Relaxed structures: Al2Te3

In Al2Te3, every Te atom was replaced by S or Se. Each began in the structure of Al2Te3, and the atoms and the lattice relaxed within its symmetry.

Al2Te3 (R3), relaxed in PBEsol+D3(BJ) (GPAW):
{"group": "R3", "cell": {"a": 7.058, "c": 20.326}, "sites": [["Al", "3a", 0, 0, 0.644], ["Al", "9b", 0.005, 0.3468, 0.8434], ["Te", "3a", 0, 0, 0.1104], ["Te", "3a", 0, 0, 0.4487], ["Te", "3a", 0, 0, 0.7846], ["Te", "9b", 0.0005, 0.3634, 0.6329]]}

Al2S3 (R3), relaxed in PBEsol+D3(BJ) (GPAW):
{"group": "R3", "cell": {"a": 6.265, "c": 17.767}, "sites": [["Al", "3a", 0, 0, 0.3525], ["Al", "9b", 0.0128, 0.3368, 0.4912], ["S", "3a", 0, 0, 0.2131], ["S", "3a", 0, 0, 0.5483], ["S", "3a", 0, 0, 0.8844], ["S", "9b", 0.0172, 0.3376, 0.7038]]}

Al2Se3 (R3), relaxed in PBEsol+D3(BJ) (GPAW):
{"group": "R3", "cell": {"a": 6.554, "c": 18.754}, "sites": [["Al", "3a", 0, 0, 0.6454], ["Al", "9b", 0.004, 0.3468, 0.8431], ["Se", "3a", 0, 0, 0.1128], ["Se", "3a", 0, 0, 0.4498], ["Se", "3a", 0, 0, 0.786], ["Se", "9b", 0.0022, 0.3564, 0.6311]]}
